Co2NiPd2Al5 (P-1)

This crystal was derived from Co2Ni3Al5 (C2/m; itself made from NiAl by substitution) by replacing 66.7% of the Ni by Ir in an ordered pattern, then rearranging the Ir and Ni atoms into a pattern of space group P-1, then replacing Ir by Pd.

Method
The geometry is from r2SCAN (our DFT code, 500 eV cutoff) under symmetry constraints. Single-point runs followed with the hybrid HSE06 (our DFT code). Values from the machine-learned potential MACE-MPA-0 follow a separate relaxation.

Computing times, on virtual CPUs of a shared AMD EPYC server
Method | k-points | One run
r2SCAN (our DFT code) | 5×5×5 | 2.5 min on 2 CPUs
r2SCAN (VASP) | 5×5×5 | not given
r2SCAN+rVV10 (our DFT code) | 5×5×5 | 1.7 min on 2 CPUs
HSE06 (our DFT code) | 5×5×5 | 3.5 min on 8 CPUs
HSEsol (our DFT code) | 5×5×5 | 3.1 min on 8 CPUs
MACE-MPA-0 | n/a | under 1 s on 1 CPU
One run is the wall time to compute the 20-atom cell from scratch, at fixed geometry with those k-points, plus any analysis of its bands, orbitals and charges, which differs between methods.

The properties listed below are for a state with no moment on Co or Ni. HSE06 tends to make a metal's bands too wide and its moments too large, so a GGA is often nearer to measurement. The density of states is a broadened average over interpolated bands, and can be 20% or more from the value at the Fermi level itself.

Structure
The crystal is triclinic, P-1 (No. 2), with a = 6.512 Å, b = 6.592 Å, c = 6.603 Å, α = 89.5°, β = 65.9°, γ = 77.9°. Its sites are Al 2i (0.002, 0.614, 0.194), 2i (0.509, 0.098, 0.206), 2i (0.006, 0.815, 0.595), 2i (0.506, 0.291, 0.599), 1e (1/2, 1/2, 0), 1a (0, 0, 0); Co 2i (0.752, 0.349, 0.197), 2i (0.252, 0.850, 0.190); Pd 2i (0.250, 0.252, 0.008), 2i (0.251, 0.455, 0.411); Ni 2i (0.248, 0.044, 0.592).

Properties
Property | Method and value
Formation energy (eV/atom) | r2SCAN gives −0.642, MACE-MPA-0 gives −0.678
Volume per atom (Å³) | r2SCAN gives 12.60, MACE-MPA-0 gives 12.83
Bulk modulus (GPa) | MACE-MPA-0 gives 167
Density of states within 0.4 eV of E_F (states/eV per atom) | r2SCAN gives 0.52, HSE06 gives 0.37

It has no band gap in r2SCAN. It has none in HSE06 or HSEsol either.

Stability
At 0 K, MACE-MPA-0 finds no imaginary vibration at the zone centre.